Relaxed structures: BiSeI

In BiSeI, one I atom in 8 was replaced by Br or Te. All runs used one cell of 24 atoms, in which the atoms and the lattice relaxed.

Br substituting for I in BiSeI (Pnma), 1 in 8, relaxed in r2SCAN (VASP):
24
Lattice="0 -8.4876 0 8.9258 0 0.0361 0.0513 4.2438 10.989" pbc="T T T"
Se 1.558 -3.183 0.427
Se 1.503 -7.427 0.452
Bi 7.882 -7.427 1.435
Bi 7.943 -3.183 1.438
I 4.657 -5.295 2.021
I 4.657 -1.071 2.021
I 0.21 -5.31 3.508
I 0.21 -1.056 3.508
Bi 3.452 -3.183 4.139
Bi 3.439 1.061 4.129
Se 5.994 -3.183 5.101
Se 5.994 1.061 5.063
Se 2.961 -5.312 6.014
Se 2.961 -1.054 6.014
Bi 5.506 -5.328 6.966
Bi 5.506 -1.037 6.966
I 8.762 -3.183 7.494
I 8.767 1.061 7.494
Br 4.362 1.061 8.84
I 4.307 -3.183 9.076
Bi 1.082 -1.07 9.553
Bi 1.082 3.192 9.553
Se 7.464 -1.055 10.546
Se 7.464 3.177 10.546

Br substituting for I in BiSeI (Pnma), 1 in 8, relaxed in PBEsol (VASP):
24
Lattice="0 -8.3438 0 8.5893 0 0.0318 0.0456 4.1719 10.6155" pbc="T T T"
Se 1.479 -7.301 0.521
Se 1.533 -3.129 0.501
Bi 7.461 -7.301 1.386
Bi 7.515 -3.129 1.389
I 4.482 -5.203 1.888
I 4.482 -1.055 1.888
I 0.197 -5.221 3.445
I 0.197 -1.037 3.445
Bi 3.197 -3.129 3.987
Bi 3.184 1.043 3.978
Se 5.797 -3.129 4.848
Se 5.794 1.043 4.808
Se 2.813 -5.221 5.882
Se 2.813 -1.037 5.882
Bi 5.415 -5.239 6.733
Bi 5.415 -1.019 6.733
I 8.432 -3.129 7.185
I 8.436 1.043 7.184
Br 4.184 1.043 8.602
I 4.15 -3.129 8.823
Bi 1.168 -1.05 9.228
Bi 1.168 3.136 9.228
Se 7.153 -1.037 10.102
Se 7.153 3.123 10.102

Te substituting for I in BiSeI (Pnma), 1 in 8, spin-polarized, relaxed in r2SCAN (VASP):
24
Lattice="0 -8.5431 0 8.9853 0 -0.0205 -0.0286 4.2715 10.9017" pbc="T T T"
Se 1.479 -7.475 0.481
Se 1.496 -3.204 0.486
Bi 7.913 -7.475 1.406
Bi 7.936 -3.204 1.425
I 4.626 -5.329 1.895
I 4.626 -1.078 1.895
I 0.155 -5.36 3.509
I 0.155 -1.047 3.509
Bi 3.531 -3.204 4.064
Bi 3.465 1.068 4.051
Se 6.023 1.068 4.95
Se 6.036 -3.204 4.963
Se 3.009 -5.373 5.941
Se 3.009 -1.035 5.941
Bi 5.57 -5.386 6.888
Bi 5.57 -1.022 6.888
I 8.821 -3.204 7.381
I 8.796 1.068 7.365
Te 4.135 1.068 8.724
I 4.315 -3.204 8.921
Bi 0.991 -1.067 9.518
Bi 0.991 3.203 9.518
Se 7.416 -1.048 10.428
Se 7.416 3.184 10.428

Te substituting for I in BiSeI (Pnma), 1 in 8, spin-polarized, relaxed in PBEsol (VASP):
24
Lattice="0 -8.3767 0 8.6318 0 -0.0217 -0.0299 4.1883 10.5117" pbc="T T T"
Se 1.456 -7.33 0.55
Se 1.468 -3.141 0.561
Bi 7.472 -7.33 1.347
Bi 7.485 -3.141 1.378
I 4.446 -5.219 1.76
I 4.446 -1.063 1.76
I 0.152 -5.253 3.444
I 0.152 -1.029 3.444
Bi 3.258 -3.141 3.93
Bi 3.201 1.047 3.886
Se 5.822 -3.141 4.723
Se 5.814 1.047 4.688
Se 2.855 -5.279 5.814
Se 2.855 -1.003 5.814
Bi 5.479 -5.289 6.656
Bi 5.479 -0.994 6.656
I 8.449 1.047 7.04
I 8.479 -3.141 7.055
Te 3.938 1.047 8.449
I 4.131 -3.141 8.652
Bi 1.1 -1.037 9.172
Bi 1.1 3.131 9.172
Se 7.095 -1.024 9.964
Se 7.095 3.118 9.964
